Relaxed structures: MoO3

In MoO3, one Mo atom in 8 (site 2 of 2) was replaced by Y, Rh or La. All runs used one cell of 32 atoms, in which the atoms and the lattice relaxed.

Y substituting for Mo (site 2 of 2) in MoO3 (P21/c), 1 in 8, spin-polarized, relaxed in PBEsol:
32
Lattice="7.7126 -0.0269 -0.0824 -0.0293 7.7705 0.0044 0.0673 0.0046 7.8752" pbc="T T T"
O 5.774 3.865 -0.029
O 7.477 0.198 1.705
Mo 5.624 3.713 1.707
Y 1.922 0.033 1.803
O 4.092 0.155 1.796
O 2.095 2.216 1.81
O 2.077 5.631 1.763
O 5.729 1.966 1.947
O 3.868 3.87 1.964
O 7.646 3.86 2.015
O 5.768 5.754 2.041
Mo 1.715 3.931 2.247
Mo 5.771 7.532 2.207
O 5.761 3.792 3.94
O 1.93 3.98 4
O 1.784 7.681 4.012
O 5.836 7.734 3.961
Mo 2.175 0.256 5.698
Mo 5.989 3.638 5.658
O 3.941 0.048 5.82
O 7.743 0.004 5.847
O 2.005 2.012 5.832
O 7.739 3.844 5.806
O 5.827 1.903 5.896
O 5.814 5.778 5.854
O 1.991 5.855 5.903
O 3.892 3.897 5.968
Mo 2.141 4.089 6.106
Mo 5.945 7.516 6.066
O 1.715 7.577 7.496
O 1.883 3.962 7.828
O 5.836 7.632 7.799

Rh substituting for Mo (site 2 of 2) in MoO3 (P21/c), 1 in 8, spin-polarized, relaxed in PBEsol:
32
Lattice="7.3109 -0.0027 -0.0152 -0.0027 7.4628 0.0062 0.1343 0.0062 7.6938" pbc="T T T"
O 5.763 0.104 0.008
O 1.563 4.04 0.029
O 1.521 7.259 0.045
O 2.16 1.926 1.593
Mo 5.418 3.533 1.614
O 3.68 4.024 1.588
O 3.715 7.181 1.67
Rh 1.811 0.15 1.77
O 5.868 5.53 1.806
O 5.199 1.83 2.012
O 7.311 0.356 2.195
O 0.052 3.405 2.186
Mo 1.783 3.888 2.213
O 1.593 5.65 2.203
Mo 5.474 7.232 2.165
O 2.151 0.355 3.794
O 5.288 3.848 3.786
O 2.193 3.581 3.879
O 5.264 7.209 3.899
Mo 5.714 3.554 5.443
Mo 1.821 0.234 5.506
O 5.849 1.792 5.493
O 0.138 4.012 5.456
O 0.107 7.174 5.508
O 2.267 5.676 5.62
O 1.611 1.926 5.96
Mo 2.073 3.964 6.034
O 5.334 5.529 5.996
O 3.727 0.277 6.083
O 3.789 3.449 6.06
Mo 5.472 7.287 6.05
O 5.923 3.481 7.613

La substituting for Mo (site 2 of 2) in MoO3 (P21/c), 1 in 8, spin-polarized, relaxed in PBEsol:
32
Lattice="7.6326 -0.0387 -0.0951 -0.0414 7.7909 0.0637 0.053 0.0658 7.9903" pbc="T T T"
O 5.754 3.8 0.032
La 1.897 0.26 1.551
O 4.096 7.696 1.589
O 2.479 2.498 1.757
Mo 5.635 3.709 1.771
O 7.318 0.42 1.905
O 5.456 2.023 2.075
O 7.623 3.65 2.095
O 3.858 4.172 2.052
O 1.822 5.786 2.106
O 5.943 5.72 2.177
Mo 5.692 7.487 2.336
Mo 1.735 4.059 2.415
O 2.023 0.276 3.978
O 5.692 3.781 4.073
O 5.496 7.713 4.078
O 1.914 3.915 4.159
O 7.632 0.014 5.651
Mo 2.115 0.323 5.71
Mo 5.876 3.622 5.784
O 1.923 5.91 5.842
O 5.718 1.886 6.006
O 7.64 3.831 5.952
O 5.701 5.764 5.967
O 3.844 0.04 6.093
O 3.821 3.916 6.143
O 1.958 2.026 6.175
Mo 5.803 7.501 6.172
Mo 2.06 4.138 6.27
O 1.326 7.303 7.391
O 5.961 7.595 7.872
O 1.815 4.242 7.966
